Relaxed structures: Tl2AlF5

In Tl2AlF5, one Tl atom in 8 was replaced by Cd, Hg or Pb. All runs used one cell of 32 atoms, in which the atoms and the lattice relaxed.

Tl2AlF5 (Cmcm), relaxed in HSE06:
{"group": "Cmcm", "cell": {"a": 9.003, "b": 9.008, "c": 7.504}, "sites": [["Al", "4a", 0, 0, 0], ["F", "4c", 0, 0.0099, 0.75], ["F", "8e", 0.1991, 0, 0], ["F", "8f", 0, 0.1987, 0.0114], ["Tl", "8g", 0.2499, 0.2552, 0.75]]}

Tl2AlF5 (Cmcm), relaxed in PBEsol:
{"group": "Cmcm", "cell": {"a": 8.798, "b": 8.792, "c": 7.453}, "sites": [["Al", "4a", 0, 0, 0], ["F", "4c", 0, 0.0135, 0.75], ["F", "8e", 0.2047, 0, 0], ["F", "8f", 0, 0.2045, 0.0148], ["Tl", "8g", 0.2495, 0.2552, 0.75]]}

Tl2AlF5 (Cmcm), relaxed in r2SCAN:
{"group": "Cmcm", "cell": {"a": 8.835, "b": 8.843, "c": 7.448}, "sites": [["Al", "4a", 0, 0, 0], ["F", "4c", 0, 0.0114, 0.75], ["F", "8e", 0.2029, 0, 0], ["F", "8f", 0, 0.2025, 0.013], ["Tl", "8g", 0.2484, 0.2558, 0.75]]}

Cd substituting for Tl in Tl2AlF5 (Cmcm), 1 in 8, spin-polarized, relaxed in HSE06:
32
Lattice="0.2855 9.2317 0 -9.2629 -0.2872 0 4.7742 4.7594 7.358" pbc="T T T"
Al -4.437 4.524 0.001
Al 0.22 9.167 0.012
F -0.086 1.714 0.242
F -7.263 8.865 0.243
F -2.683 4.474 0.284
F -4.493 6.278 0.283
Tl -7.125 1.861 1.65
Tl -2.495 1.986 1.84
F -4.772 4.189 1.804
Tl -6.984 6.458 1.839
F 0.002 8.949 1.875
Tl -2.351 6.62 2.029
F -2.774 4.393 3.436
F -4.575 6.186 3.437
F 2.091 9.234 3.395
F 0.281 11.037 3.396
Al -4.554 4.407 3.667
Al 0.337 9.284 3.678
F -4.527 2.633 3.88
F -6.328 4.428 3.881
F 0.321 7.503 4.009
F -1.444 9.26 4.01
F -4.33 4.631 5.519
Tl 2.901 7.233 5.519
Cd -1.533 7.403 5.519
F 0.622 9.569 5.519
Tl -1.72 11.841 5.519
Tl 2.874 11.796 5.519
F 0.321 7.503 7.028
F -1.444 9.26 7.027
F 2.935 4.715 7.156
F -4.241 11.865 7.157

Cd substituting for Tl in Tl2AlF5 (Cmcm), 1 in 8, spin-polarized, relaxed in PBEsol:
32
Lattice="0.1891 8.9389 0 -8.9919 -0.19 0 4.5905 4.5645 7.3192" pbc="T T T"
Al -4.374 4.401 0
Al 0.154 8.905 0.005
F -0.069 1.749 0.261
F -2.606 4.358 0.269
F -4.431 6.168 0.268
F -7.055 8.693 0.259
Tl -6.868 1.952 1.7
Tl -2.386 2.003 1.831
F -4.69 4.083 1.804
Tl -6.788 6.378 1.828
F -0.099 8.647 1.855
Tl -2.277 6.516 1.96
F -2.654 4.319 3.401
F -4.47 6.123 3.399
F 1.984 8.923 3.39
F 0.16 10.732 3.392
Al -4.437 4.34 3.655
Al 0.217 8.966 3.66
F -4.409 2.557 3.888
F -6.221 4.357 3.886
F 0.205 7.173 3.973
F -1.575 8.937 3.974
F -4.185 4.597 5.489
Tl 2.67 6.924 5.489
Cd -1.662 7.063 5.489
F 0.497 9.247 5.489
Tl 2.634 11.345 5.489
Tl -1.84 11.406 5.489
F 0.205 7.173 7.006
F -1.575 8.937 7.005
F 2.771 4.547 7.093
F -4.22 11.496 7.091

Cd substituting for Tl in Tl2AlF5 (Cmcm), 1 in 8, spin-polarized, relaxed in r2SCAN:
32
Lattice="0.2217 9.0057 0 -9.0283 -0.2234 0 4.625 4.6146 7.2986" pbc="T T T"
Al -4.371 4.424 0
Al 0.181 8.964 0.007
F -0.072 1.731 0.269
F -2.615 4.375 0.28
F -4.424 6.181 0.28
F -7.074 8.716 0.271
Tl -6.891 1.922 1.692
Tl -2.44 1.958 1.825
F -4.698 4.097 1.796
Tl -6.843 6.349 1.825
F -0.072 8.711 1.854
Tl -2.266 6.536 1.957
F -2.671 4.325 3.379
F -4.475 6.122 3.38
F 2.01 8.99 3.369
F 0.201 10.795 3.369
Al -4.444 4.35 3.643
Al 0.254 9.039 3.649
F -4.419 2.575 3.879
F -6.219 4.368 3.881
F 0.236 7.258 3.977
F -1.527 9.017 3.977
F -4.192 4.601 5.474
Tl 2.759 7.035 5.474
Cd -1.631 7.15 5.474
F 0.538 9.324 5.474
Tl 2.687 11.447 5.474
Tl -1.748 11.543 5.474
F 0.236 7.258 6.971
F -1.527 9.017 6.971
F 2.81 4.591 7.067
F -4.197 11.581 7.069

Hg substituting for Tl in Tl2AlF5 (Cmcm), 1 in 8, spin-polarized, relaxed in HSE06:
32
Lattice="-0.0366 8.9854 0 -9.0475 0.0374 0 4.5055 4.474 7.4539" pbc="T T T"
F -6.342 4.489 0.031
F -1.843 8.997 0.038
F -0.036 1.8 0.195
F -4.564 6.29 0.163
Tl -6.84 2.241 1.802
Tl -2.28 2.157 1.87
F -4.508 4.326 1.863
Tl -6.822 6.669 1.857
Tl -2.335 6.715 1.925
F -0.003 8.8 1.864
F -4.578 6.312 3.532
F -0.059 10.764 3.564
F -6.348 4.523 3.689
Al -4.554 4.532 3.734
F -1.836 8.963 3.696
Al -0.047 8.982 3.731
F -2.757 4.559 3.786
F 1.742 8.974 3.754
F -4.539 2.753 3.911
F -0.051 7.183 3.916
F -4.611 4.728 5.59
Hg -1.91 6.544 5.59
Tl 2.425 6.941 5.59
F -0.073 9.16 5.59
Tl -2.4 11.21 5.59
Tl 2.152 11.366 5.59
F -0.051 7.183 7.264
F -4.576 11.739 7.27
Al 4.494 4.495 7.447
F -2.757 4.559 7.394
Al -0.047 8.982 7.45
F 1.742 8.974 7.427

Hg substituting for Tl in Tl2AlF5 (Cmcm), 1 in 8, spin-polarized, relaxed in PBEsol:
32
Lattice="-0.0392 8.7568 0 -8.8714 0.0398 0 4.4161 4.3585 7.3972" pbc="T T T"
F -6.259 4.369 0.02
F -1.859 8.768 0.038
F -0.042 1.81 0.224
F -4.476 6.179 0.185
Tl -6.695 2.191 1.786
Tl -6.69 6.511 1.839
F -0.004 8.542 1.845
Tl -2.235 2.113 1.86
F -4.42 4.183 1.853
Tl -2.279 6.55 1.913
F -4.498 6.208 3.474
F -0.06 10.538 3.514
F -6.275 4.41 3.66
Al -4.472 4.426 3.707
F -1.843 8.727 3.678
F 1.755 8.743 3.715
Al -0.044 8.75 3.702
F -2.661 4.455 3.767
F -4.447 2.642 3.913
F -0.038 6.944 3.899
F -4.529 4.659 5.548
Hg -1.952 6.395 5.548
Tl 2.3 6.713 5.548
F -0.055 8.955 5.548
Tl -2.321 10.949 5.548
Tl 2.131 11.036 5.548
F -0.038 6.944 7.196
F -4.486 11.398 7.183
F -2.661 4.455 7.329
Al 4.4 4.386 7.389
F 1.755 8.743 7.381
Al -0.044 8.75 7.394

Hg substituting for Tl in Tl2AlF5 (Cmcm), 1 in 8, spin-polarized, relaxed in r2SCAN:
32
Lattice="-0.0477 8.8118 0 -8.8514 0.0487 0 4.4019 4.3816 7.4049" pbc="T T T"
F -6.252 4.399 0.014
F -1.848 8.833 0.031
F -0.016 1.804 0.181
F -4.476 6.205 0.156
Tl -6.651 2.191 1.804
Tl -6.693 6.562 1.845
Tl -2.243 2.131 1.857
F -4.422 4.256 1.851
Tl -2.249 6.572 1.898
F -0.02 8.637 1.851
F -4.466 6.235 3.521
F -0.074 10.587 3.547
F -6.25 4.451 3.672
Al -4.455 4.453 3.709
F -1.85 8.781 3.688
Al -0.058 8.803 3.708
F 1.732 8.796 3.722
F -2.656 4.469 3.756
F -4.444 2.671 3.877
F -0.06 7.005 3.882
F -4.5 4.637 5.554
Hg -2.029 6.516 5.554
Tl 2.297 6.743 5.554
F -0.07 8.976 5.554
Tl -2.31 11.037 5.554
Tl 2.094 11.112 5.554
F -0.06 7.005 7.226
F -4.492 11.483 7.23
Al 4.396 4.405 7.398
F -2.656 4.469 7.351
Al -0.058 8.803 7.399
F 1.732 8.796 7.385

Pb substituting for Tl in Tl2AlF5 (Cmcm), 1 in 8, spin-polarized, relaxed in HSE06:
32
Lattice="-0.0406 9.0115 0 -8.9997 0.0429 0 4.4796 4.4843 7.4699" pbc="T T T"
F -4.553 6.311 0.135
F -1.834 9.053 0.138
F 0.024 1.788 0.165
F -6.304 4.495 0.153
Tl -2.238 6.722 1.749
Tl -2.198 2.196 1.87
F -4.382 4.379 1.87
Tl -6.718 6.724 1.865
F 0.097 8.863 1.864
Tl -6.718 2.238 1.986
F -6.313 4.569 3.597
F -4.496 6.315 3.57
F -1.824 8.979 3.582
F -0.074 10.795 3.6
Al -4.519 4.54 3.745
Al -0.048 9 3.742
F -4.529 2.762 3.83
F 1.732 9.008 3.809
F -2.709 4.54 3.897
F -0.044 7.189 3.892
F -4.66 4.684 5.602
Pb -1.42 5.912 5.602
Tl 2.822 7.344 5.602
F -0.173 9.135 5.602
Tl -2.867 10.696 5.602
Tl 1.131 12.334 5.602
F -2.709 4.54 7.307
F -0.044 7.189 7.313
F 1.732 9.008 7.395
F -4.569 11.774 7.375
Al -4.519 4.54 7.46
Al -0.048 9 7.463

Pb substituting for Tl in Tl2AlF5 (Cmcm), 1 in 8, spin-polarized, relaxed in PBEsol:
32
Lattice="-0.0191 8.8003 0 -8.8059 0.0214 0 4.3934 4.3894 7.439" pbc="T T T"
F 0.024 1.781 0.141
F -6.192 4.388 0.145
F -4.44 6.221 0.15
F -1.83 8.831 0.154
Tl -2.167 6.558 1.755
Tl -2.157 2.158 1.859
F -4.268 4.271 1.861
Tl -6.57 6.569 1.86
F 0.126 8.66 1.859
Tl -6.561 2.169 1.965
F -6.223 4.442 3.566
F -4.389 6.192 3.578
F -1.798 8.777 3.574
F -0.047 10.61 3.57
Al -4.421 4.41 3.725
Al -0.017 8.808 3.725
F -4.43 2.624 3.791
F 1.769 8.815 3.793
F -2.599 4.393 3.883
F -0.003 6.986 3.876
F -4.568 4.526 5.579
Pb -1.385 5.776 5.579
Tl 2.613 7.03 5.579
F -0.138 8.947 5.579
Tl -2.665 10.573 5.579
Tl 1.148 12.029 5.579
F -2.599 4.393 7.275
F -0.003 6.986 7.283
Al 4.385 4.389 7.433
Al -0.017 8.808 7.434
F 1.769 8.815 7.365
F -4.449 11.425 7.368

Pb substituting for Tl in Tl2AlF5 (Cmcm), 1 in 8, spin-polarized, relaxed in r2SCAN:
32
Lattice="-0.0165 8.846 0 -8.8321 0.0188 0 4.4078 4.4136 7.4253" pbc="T T T"
F -6.204 4.384 0.135
F -1.82 8.905 0.135
F 0.04 1.782 0.16
F -4.481 6.23 0.151
Tl -2.181 6.596 1.771
Tl -6.589 2.183 1.942
Tl -2.185 2.167 1.857
F -4.3 4.286 1.857
Tl -6.609 6.6 1.855
F 0.108 8.7 1.856
F -6.228 4.492 3.577
F -4.384 6.214 3.553
F -1.796 8.798 3.578
F -0.073 10.643 3.562
Al -4.435 4.441 3.719
Al -0.022 8.851 3.719
F -4.471 2.664 3.809
F 1.757 8.887 3.782
F -2.622 4.404 3.862
F 0.021 7.04 3.878
F -4.559 4.58 5.569
Pb -1.351 5.768 5.569
Tl 2.671 7.107 5.569
F -0.131 8.995 5.569
Tl -2.673 10.621 5.569
Tl 1.253 11.984 5.569
F -2.622 4.404 7.276
F 0.021 7.04 7.26
F -4.488 11.51 7.329
Al 4.397 4.422 7.419
Al -0.022 8.851 7.419
F 1.757 8.887 7.356
